Relaxed structures: Fe2Rh5Ni

In Fe2Rh5Ni, every Ni atom was replaced by Co, Cu or Pd. Each began in the structure of Fe2Rh5Ni, and the atoms and the lattice relaxed within its symmetry.

Fe2Rh5Ni (I4/mmm), spin-polarized, relaxed in PBEsol (VASP):
{"group": "I4/mmm", "cell": {"a": 5.279, "c": 7.29}, "sites": [["Fe", "4c", 0, 0.5, 0], ["Ni", "2a", 0, 0, 0], ["Rh", "2b", 0, 0, 0.5], ["Rh", "8f", 0.25, 0.25, 0.25]]}

Fe2Rh5Ni (I4/mmm), spin-polarized, relaxed in BEEF-vdW (VASP):
{"group": "I4/mmm", "cell": {"a": 5.396, "c": 7.419}, "sites": [["Fe", "4c", 0, 0.5, 0], ["Ni", "2a", 0, 0, 0], ["Rh", "2b", 0, 0, 0.5], ["Rh", "8f", 0.25, 0.25, 0.25]]}

Fe2Rh5Cu (I4/mmm), spin-polarized, relaxed in BEEF-vdW (VASP):
{"group": "I4/mmm", "cell": {"a": 5.428, "c": 7.429}, "sites": [["Cu", "2a", 0, 0, 0], ["Fe", "4c", 0, 0.5, 0], ["Rh", "2b", 0, 0, 0.5], ["Rh", "8f", 0.25, 0.25, 0.25]]}

Fe2Rh5Pd (I4/mmm), spin-polarized, relaxed in PBEsol (VASP):
{"group": "I4/mmm", "cell": {"a": 5.321, "c": 7.458}, "sites": [["Fe", "4c", 0, 0.5, 0], ["Pd", "2a", 0, 0, 0], ["Rh", "2b", 0, 0, 0.5], ["Rh", "8f", 0.25, 0.25, 0.25]]}

Fe2Rh5Pd (I4/mmm), spin-polarized, relaxed in BEEF-vdW (VASP):
{"group": "I4/mmm", "cell": {"a": 5.435, "c": 7.607}, "sites": [["Fe", "4c", 0, 0.5, 0], ["Pd", "2a", 0, 0, 0], ["Rh", "2b", 0, 0, 0.5], ["Rh", "8f", 0.25, 0.25, 0.25]]}
